Relaxed structures: NpPd2Si2

In NpPd2Si2, one Si atom in 10 was replaced by Zn, Ge or Sb. All runs used one cell of 25 atoms, in which the atoms and the lattice relaxed.

Zn substituting for Si in NpPd2Si2 (I4/mmm), 1 in 10, spin-polarized, not the ground state, relaxed in PBEsol:
{"group": "I4", "cell": {"a": 8.946, "c": 10.348}, "sites": [["Np", "2a", 0, 0, 0.1999], ["Np", "8c", 0.0997, 0.3008, 0.7004], ["Pd", "4b", 0, 0.5, 0.4505], ["Pd", "8c", 0.1, 0.7993, 0.9516], ["Pd", "8c", 0.1004, 0.7979, 0.4456], ["Si", "2a", 0, 0, 0.8193], ["Si", "8c", 0.1004, 0.3006, 0.3114], ["Si", "8c", 0.1014, 0.3009, 0.088], ["Zn", "2a", 0, 0, 0.5919]]}

Ge substituting for Si in NpPd2Si2 (I4/mmm), 1 in 10, spin-polarized, not the ground state, relaxed in PBEsol:
{"group": "I4", "cell": {"a": 9.004, "c": 10.258}, "sites": [["Ge", "2a", 0, 0, 0.5913], ["Np", "2a", 0, 0, 0.1992], ["Np", "8c", 0.1002, 0.3012, 0.7004], ["Pd", "4b", 0, 0.5, 0.4504], ["Pd", "8c", 0.0999, 0.7989, 0.9513], ["Pd", "8c", 0.1008, 0.7976, 0.4463], ["Si", "2a", 0, 0, 0.82], ["Si", "8c", 0.1006, 0.3006, 0.3122], ["Si", "8c", 0.1008, 0.3004, 0.0871]]}

Sb substituting for Si in NpPd2Si2 (I4/mmm), 1 in 10, spin-polarized, not the ground state, relaxed in PBEsol:
{"group": "I4", "cell": {"a": 9.092, "c": 10.29}, "sites": [["Np", "2a", 0, 0, 0.1984], ["Np", "8c", 0.1003, 0.3051, 0.7015], ["Pd", "4b", 0, 0.5, 0.4517], ["Pd", "8c", 0.099, 0.7967, 0.9541], ["Pd", "8c", 0.1034, 0.7902, 0.4387], ["Sb", "2a", 0, 0, 0.5911], ["Si", "2a", 0, 0, 0.835], ["Si", "8c", 0.102, 0.3006, 0.0867], ["Si", "8c", 0.1026, 0.3022, 0.3119]]}
